Relaxed structures: SrPdP

In SrPdP, one P atom in 10 was replaced by B, O or Cl. All runs used one cell of 30 atoms, in which the atoms and the lattice relaxed.

SrPdP (I41md), relaxed in HSE06:
{"group": "I4_1md", "cell": {"a": 4.238, "c": 14.443}, "sites": [["P", "4a", 0, 0, 0.4174], ["Pd", "4a", 0, 0, 0.5843], ["Sr", "4a", 0, 0, 0.9998]]}

SrPdP (I41md), relaxed in HISS:
{"group": "I4_1md", "cell": {"a": 4.228, "c": 14.446}, "sites": [["P", "4a", 0, 0, 0.4175], ["Pd", "4a", 0, 0, 0.5842], ["Sr", "4a", 0, 0, 0.9998]]}

B substituting for P in SrPdP (I41md), 1 in 10, relaxed in r2SCAN:
30
Lattice="8.5796 -4.2388 0 4.2891 8.4765 0 2.1452 -6.3576 7.0962" pbc="T T T"
P 6.424 -2.077 1.158
P 2.134 2.105 1.196
P 10.735 2.133 1.196
P 6.445 6.315 1.158
B 6.434 2.119 1.283
Pd 6.443 0.221 2.178
Pd 6.425 4.016 2.178
Pd 10.724 -0.001 2.345
Pd 6.472 -4.209 2.38
Pd 2.107 -0.029 2.38
Sr 4.29 -2.119 3.524
Sr 4.251 2.101 3.543
Sr 8.618 2.136 3.543
Sr 8.595 -6.324 3.588
Sr 8.564 -2.154 3.588
P 2.126 -4.28 4.63
P 6.454 0.041 4.63
P 10.724 -0.001 4.716
P 6.475 -4.255 4.821
P 10.684 -4.222 4.821
Pd 8.587 -8.479 5.861
Pd 4.257 -4.252 5.853
Pd 12.902 -4.225 5.853
Pd 8.572 0.002 5.861
Pd 8.58 -4.239 6.332
Sr 10.785 -6.412 7.044
Sr 6.374 -2.066 7.044
Sr 6.368 -6.389 7.087
Sr 10.791 -2.088 7.087
Sr 6.434 2.119 7.09

B substituting for P in SrPdP (I41md), 1 in 10, relaxed in PBEsol:
30
Lattice="8.4912 -4.1906 0 4.2449 8.38 0 2.1231 -6.2853 7.0224" pbc="T T T"
P 6.36 -2.057 1.152
P 2.103 2.077 1.177
P 10.633 2.112 1.177
P 6.376 6.247 1.152
B 6.368 2.095 1.257
Pd 6.377 0.198 2.165
Pd 6.359 3.991 2.165
Pd 10.614 -0.001 2.317
Pd 6.407 -4.163 2.365
Pd 2.084 -0.027 2.365
Sr 4.246 -2.095 3.49
Sr 4.211 2.084 3.496
Sr 8.525 2.105 3.496
Sr 8.504 -6.257 3.552
Sr 8.478 -2.124 3.552
P 2.109 -4.232 4.586
P 6.382 0.041 4.586
P 10.614 -0.001 4.67
P 6.411 -4.208 4.771
P 10.572 -4.173 4.771
Pd 8.503 -8.385 5.802
Pd 4.217 -4.208 5.791
Pd 12.765 -4.173 5.791
Pd 8.479 0.004 5.802
Pd 8.491 -4.191 6.221
Sr 6.307 -6.318 7.02
Sr 10.67 -6.336 6.976
Sr 10.675 -2.063 7.02
Sr 6.313 -2.045 6.976
Sr 6.368 2.095 7.021

B substituting for P in SrPdP (I41md), 1 in 10, relaxed in HSE06:
30
Lattice="8.5779 -4.2335 0 4.2903 8.4699 0 2.1438 -6.3517 7.0935" pbc="T T T"
P 6.401 -2.072 1.137
P 6.467 6.309 1.137
P 2.134 2.115 1.204
P 10.734 2.122 1.204
B 6.434 2.118 1.334
Pd 6.446 0.225 2.159
Pd 6.422 4.012 2.159
Pd 6.472 -4.197 2.379
Pd 2.106 -0.036 2.379
Pd 10.723 0.001 2.357
Sr 4.289 -2.117 3.517
Sr 8.6 -6.301 3.591
Sr 8.556 -2.166 3.591
Sr 4.239 2.089 3.551
Sr 8.63 2.147 3.551
P 2.108 -4.291 4.607
P 6.47 0.058 4.607
P 10.723 0.001 4.708
P 6.482 -4.261 4.832
P 10.673 -4.206 4.832
Pd 4.244 -4.246 5.839
Pd 12.912 -4.221 5.839
Pd 8.581 -8.465 5.854
Pd 8.575 -0.002 5.854
Pd 8.578 -4.233 6.416
Sr 10.799 -6.415 7.022
Sr 6.356 -2.052 7.022
Sr 6.343 -6.378 7.077
Sr 10.812 -2.089 7.077
Sr 6.434 2.118 7.087

B substituting for P in SrPdP (I41md), 1 in 10, relaxed in HISS:
30
Lattice="8.5601 -4.2259 0 4.2821 8.456 0 2.139 -6.3409 7.0938" pbc="T T T"
P 6.381 -2.065 1.129
P 6.461 6.295 1.129
P 2.134 2.118 1.208
P 10.708 2.112 1.208
B 6.421 2.115 1.356
Pd 6.435 0.23 2.15
Pd 6.407 4 2.15
Pd 6.458 -4.188 2.375
Pd 2.102 -0.038 2.375
Pd 10.701 0.002 2.364
Sr 4.28 -2.113 3.516
Sr 8.585 -6.283 3.593
Sr 8.535 -2.168 3.593
Sr 4.222 2.078 3.561
Sr 8.62 2.152 3.561
P 2.094 -4.288 4.596
P 6.466 0.062 4.596
P 10.701 0.002 4.707
P 6.474 -4.254 4.837
P 10.646 -4.198 4.837
Pd 4.228 -4.237 5.834
Pd 12.892 -4.215 5.834
Pd 8.561 -8.448 5.853
Pd 8.559 -0.003 5.853
Pd 8.56 -4.226 6.458
Sr 10.784 -6.409 7.014
Sr 6.336 -2.043 7.014
Sr 6.321 -6.365 7.073
Sr 10.799 -2.087 7.073
Sr 6.421 2.115 7.086

O substituting for P in SrPdP (I41md), 1 in 10, relaxed in r2SCAN:
30
Lattice="8.4305 -4.2657 0 4.2162 8.5333 0 2.1071 -6.3995 7.2233" pbc="T T T"
Sr 8.43 -4.266 0.006
P 6.305 -2.172 1.192
P 10.523 2.112 1.192
P 2.124 2.155 1.192
P 6.341 6.439 1.192
O 6.323 2.134 2.006
Pd 6.276 -4.297 2.393
Pd 6.31 -0.118 2.351
Pd 2.154 0.031 2.393
Pd 10.539 0.001 2.388
Pd 6.336 4.385 2.351
Sr 8.433 -6.443 3.54
Sr 8.428 -2.088 3.54
Sr 4.39 2.14 3.521
Sr 8.257 2.127 3.521
Sr 4.215 -2.133 3.617
P 6.218 -4.306 4.788
P 10.643 -4.225 4.788
P 10.539 0.001 4.789
P 2.077 -4.191 4.878
P 6.353 -0.075 4.878
Pd 8.43 -4.266 5.549
Pd 8.399 -8.531 6.014
Pd 4.177 -4.263 6.021
Pd 12.684 -4.268 6.021
Pd 8.462 0 6.014
Sr 6.371 -6.354 7.201
Sr 10.468 -6.329 7.216
Sr 6.393 -2.202 7.216
Sr 10.49 -2.177 7.201

O substituting for P in SrPdP (I41md), 1 in 10, relaxed in PBEsol:
30
Lattice="8.3551 -4.2112 0 4.1777 8.4226 0 2.0887 -6.3169 7.1571" pbc="T T T"
Sr 0 0 0
P 6.247 -2.137 1.185
P 2.091 2.125 1.177
P 10.442 2.087 1.177
P 6.285 6.349 1.185
O 6.266 2.106 1.942
Pd 6.221 -4.239 2.369
Pd 6.253 -0.099 2.354
Pd 2.134 0.028 2.369
Pd 10.444 0 2.362
Pd 6.28 4.31 2.354
Sr 8.356 -6.357 3.511
Sr 8.355 -2.066 3.511
Sr 4.337 2.115 3.488
Sr 8.196 2.096 3.488
Sr 4.178 -2.106 3.584
P 6.161 -4.244 4.741
P 10.55 -4.179 4.741
P 10.444 0 4.745
P 2.057 -4.132 4.82
P 6.299 -0.079 4.82
Pd 8.355 -4.211 5.516
Pd 8.324 -8.42 5.965
Pd 4.134 -4.209 5.961
Pd 12.576 -4.214 5.961
Pd 8.386 -0.003 5.965
Sr 6.319 -6.264 7.138
Sr 10.391 -2.158 7.138
Sr 10.368 -6.242 7.155
Sr 6.342 -2.18 7.155

O substituting for P in SrPdP (I41md), 1 in 10, relaxed in HSE06:
30
Lattice="8.4368 -4.2724 0 4.2234 8.5546 0 2.1067 -6.4135 7.2105" pbc="T T T"
Sr 8.437 -4.272 0.009
P 6.31 -2.172 1.193
P 10.546 2.114 1.187
P 2.114 2.168 1.187
P 6.35 6.454 1.193
O 6.33 2.141 2.096
Pd 6.315 -0.105 2.318
Pd 6.345 4.388 2.318
Pd 6.281 -4.306 2.384
Pd 2.156 0.033 2.384
Pd 10.548 0.005 2.386
Sr 8.445 -6.463 3.526
Sr 8.428 -2.082 3.526
Sr 4.399 2.147 3.527
Sr 8.261 2.135 3.527
Sr 4.218 -2.136 3.608
P 6.221 -4.339 4.776
P 10.653 -4.206 4.776
P 10.548 0.005 4.772
P 2.069 -4.192 4.89
P 6.368 -0.081 4.89
Pd 8.437 -4.272 5.516
Pd 8.401 -8.541 6.009
Pd 4.176 -4.273 6.005
Pd 12.698 -4.272 6.005
Pd 8.472 -0.004 6.009
Sr 6.357 -6.378 7.179
Sr 10.489 -6.335 7.191
Sr 6.385 -2.209 7.191
Sr 10.516 -2.167 7.179

O substituting for P in SrPdP (I41md), 1 in 10, relaxed in HISS:
30
Lattice="8.4963 -4.2584 0 4.2564 8.5332 0 2.1199 -6.3958 7.1782" pbc="T T T"
Sr 8.496 -4.258 0.026
P 6.314 -2.16 1.189
P 10.605 2.118 1.167
P 2.147 2.157 1.167
P 6.439 6.434 1.189
Pd 6.365 -0.057 2.243
O 6.376 2.137 2.209
Pd 6.388 4.331 2.243
Pd 6.327 -4.283 2.395
Pd 2.169 0.025 2.395
Pd 10.625 0.008 2.386
Sr 8.507 -6.449 3.493
Sr 8.485 -2.068 3.493
Sr 4.406 2.148 3.528
Sr 8.347 2.127 3.528
Sr 4.248 -2.129 3.576
P 6.278 -4.328 4.783
P 10.715 -4.189 4.783
P 10.625 0.008 4.761
P 2.048 -4.177 4.905
P 6.448 -0.081 4.905
Pd 8.496 -4.258 5.476
Pd 4.166 -4.262 5.911
Pd 12.826 -4.255 5.911
Pd 8.458 -8.5 5.991
Pd 8.534 -0.017 5.991
Sr 6.372 -6.358 7.141
Sr 10.59 -6.298 7.15
Sr 6.402 -2.218 7.15
Sr 10.621 -2.159 7.141

Cl substituting for P in SrPdP (I41md), 1 in 10, relaxed in r2SCAN:
30
Lattice="8.3949 -4.3221 0 4.1908 8.6309 0 2.102 -6.4765 7.3052" pbc="T T T"
Sr 8.395 -4.322 0.027
P 6.286 -2.261 1.16
P 10.438 2.121 1.246
P 2.148 2.188 1.246
Cl 6.293 2.154 1.194
P 6.3 6.57 1.16
Pd 6.221 -4.354 2.402
Pd 2.174 0.032 2.402
Pd 10.49 -0.007 2.414
Pd 6.283 -0.35 2.561
Pd 6.303 4.659 2.561
Sr 8.376 -6.469 3.614
Sr 8.413 -2.175 3.614
Sr 4.197 -2.161 3.725
Sr 8.319 2.149 3.671
Sr 4.267 2.16 3.671
P 6.201 -4.37 4.83
P 10.589 -4.274 4.83
P 10.49 -0.007 4.827
P 2.108 -4.33 4.929
P 6.287 0.008 4.929
Pd 8.395 -4.322 5.696
Pd 8.364 -8.648 6.059
Pd 8.426 0.004 6.059
Pd 4.213 -4.324 6.162
Pd 12.577 -4.321 6.162
Sr 6.349 -6.483 7.29
Sr 10.451 -6.512 7.293
Sr 10.441 -2.162 7.29
Sr 6.339 -2.132 7.293

Cl substituting for P in SrPdP (I41md), 1 in 10, relaxed in PBEsol:
30
Lattice="8.3117 -4.2586 0 4.1497 8.5049 0 2.081 -6.3817 7.2344" pbc="T T T"
Sr 8.312 -4.259 0.034
P 6.221 -2.21 1.159
P 2.115 2.147 1.227
Cl 6.231 2.123 1.186
P 10.347 2.099 1.227
P 6.24 6.456 1.159
Pd 6.164 -4.284 2.385
Pd 2.147 0.025 2.385
Pd 10.387 -0.006 2.391
Pd 6.219 -0.269 2.511
Pd 6.243 4.516 2.511
Sr 8.304 -6.376 3.585
Sr 8.319 -2.142 3.585
Sr 4.213 2.132 3.638
Sr 8.248 2.114 3.638
Sr 4.156 -2.129 3.674
P 6.15 -4.297 4.784
P 10.473 -4.22 4.784
P 10.387 -0.006 4.783
P 2.087 -4.262 4.87
P 6.225 0.004 4.87
Pd 8.312 -4.259 5.697
Pd 8.291 -8.515 6.008
Pd 8.332 -0.002 6.008
Pd 4.164 -4.261 6.088
Pd 12.459 -4.257 6.088
Sr 6.275 -6.389 7.215
Sr 10.354 -6.413 7.224
Sr 6.27 -2.105 7.224
Sr 10.348 -2.128 7.215

Cl substituting for P in SrPdP (I41md), 1 in 10, relaxed in HSE06:
30
Lattice="8.3605 -4.3324 0 4.1717 8.6477 0 2.0944 -6.4901 7.3165" pbc="T T T"
Sr 8.361 -4.332 0.019
P 6.271 -2.275 1.147
P 6.261 6.59 1.147
Cl 6.266 2.158 1.174
P 10.411 2.108 1.256
P 2.121 2.207 1.256
Pd 6.194 -4.371 2.398
Pd 2.167 0.039 2.398
Pd 10.446 -0.009 2.424
Pd 6.254 -0.376 2.571
Pd 6.278 4.691 2.571
Sr 8.354 -6.468 3.621
Sr 8.367 -2.197 3.621
Sr 4.18 -2.166 3.741
Sr 4.261 2.155 3.678
Sr 8.271 2.16 3.678
P 6.167 -4.399 4.829
P 10.554 -4.266 4.829
P 10.446 -0.009 4.814
P 2.112 -4.341 4.942
P 6.249 0.008 4.942
Pd 8.361 -4.332 5.724
Pd 8.319 -8.673 6.058
Pd 8.402 0.009 6.058
Pd 4.21 -4.332 6.199
Pd 12.511 -4.333 6.199
Sr 6.325 -6.507 7.303
Sr 10.4 -6.539 7.301
Sr 10.396 -2.158 7.303
Sr 6.321 -2.126 7.301

Cl substituting for P in SrPdP (I41md), 1 in 10, relaxed in HISS:
30
Lattice="8.3316 -4.3248 0 4.1566 8.6312 0 2.0875 -6.478 7.3219" pbc="T T T"
Sr 8.332 -4.325 0.016
P 6.252 -2.273 1.136
P 6.236 6.579 1.136
Cl 6.244 2.153 1.175
P 10.377 2.093 1.259
P 2.111 2.213 1.259
Pd 6.172 -4.366 2.4
Pd 2.159 0.041 2.4
Pd 10.41 -0.009 2.43
Pd 6.232 -0.385 2.576
Pd 6.256 4.692 2.576
Sr 8.331 -6.447 3.624
Sr 8.332 -2.202 3.624
Sr 4.166 -2.162 3.742
Sr 4.252 2.148 3.678
Sr 8.237 2.159 3.678
P 6.139 -4.394 4.832
P 10.524 -4.255 4.832
P 10.41 -0.009 4.809
P 2.113 -4.337 4.948
P 6.219 0.012 4.948
Pd 8.332 -4.325 5.736
Pd 8.285 -8.66 6.052
Pd 8.378 0.011 6.052
Pd 4.2 -4.322 6.216
Pd 12.463 -4.327 6.216
Sr 6.305 -6.499 7.314
Sr 10.358 -6.532 7.307
Sr 10.358 -2.151 7.314
Sr 6.305 -2.118 7.307
